Relaxed structures: TiAgAl2

One point defect at a time was put into TiAgAl2: Al vacancy; Ag vacancy. The perfect cell has 32 atoms. Its lattice was held, and the atoms relaxed.

A neutral Al vacancy in TiAgAl2 (P4/mmm), 32-atom cell, relaxed in r2SCAN:
{"group": "I4mm", "cell": {"a": 8.157, "c": 15.49}, "sites": [["Ag", "8d", 0, 0.2468, 0.5069], ["Ag", "8d", 0, 0.2501, 0.9958], ["Al", "2a", 0, 0, 0.123], ["Al", "2a", 0, 0, 0.3786], ["Al", "2a", 0, 0, 0.8699], ["Al", "4b", 0, 0.5, 0.1243], ["Al", "4b", 0, 0.5, 0.3743], ["Al", "8c", 0.2468, 0.2468, 0.3749], ["Al", "8c", 0.2471, 0.2471, 0.1237], ["Ti", "8d", 0, 0.248, 0.25], ["Ti", "8d", 0, 0.2533, 0.7502]]}

A neutral Al vacancy in TiAgAl2 (P4/mmm), 32-atom cell, relaxed in PBEsol:
{"group": "I4mm", "cell": {"a": 8.122, "c": 15.367}, "sites": [["Ag", "8d", 0, 0.2466, 0.5067], ["Ag", "8d", 0, 0.2503, 0.9959], ["Al", "2a", 0, 0, 0.1224], ["Al", "2a", 0, 0, 0.3789], ["Al", "2a", 0, 0, 0.8705], ["Al", "4b", 0, 0.5, 0.1243], ["Al", "4b", 0, 0.5, 0.3742], ["Al", "8c", 0.2467, 0.2467, 0.3749], ["Al", "8c", 0.2484, 0.2484, 0.1236], ["Ti", "8d", 0, 0.2475, 0.2498], ["Ti", "8d", 0, 0.2529, 0.7505]]}

A neutral Ag vacancy in TiAgAl2 (P4/mmm), 32-atom cell, relaxed in r2SCAN:
{"group": "I4/mmm", "cell": {"a": 8.157, "c": 15.49}, "sites": [["Ag", "2b", 0, 0, 0.5], ["Ag", "4c", 0, 0.5, 0], ["Ag", "8h", 0.2455, 0.2455, 0], ["Al", "16n", 0, 0.2466, 0.1232], ["Al", "16n", 0, 0.2492, 0.3747], ["Ti", "4d", 0, 0.5, 0.25], ["Ti", "4e", 0, 0, 0.2494], ["Ti", "8f", 0.25, 0.25, 0.25]]}

A neutral Ag vacancy in TiAgAl2 (P4/mmm), 32-atom cell, relaxed in PBEsol:
{"group": "I4/mmm", "cell": {"a": 8.122, "c": 15.367}, "sites": [["Ag", "2b", 0, 0, 0.5], ["Ag", "4c", 0, 0.5, 0], ["Ag", "8h", 0.2461, 0.2461, 0], ["Al", "16n", 0, 0.2461, 0.1228], ["Al", "16n", 0, 0.2491, 0.3748], ["Ti", "4d", 0, 0.5, 0.25], ["Ti", "4e", 0, 0, 0.2492], ["Ti", "8f", 0.25, 0.25, 0.25]]}
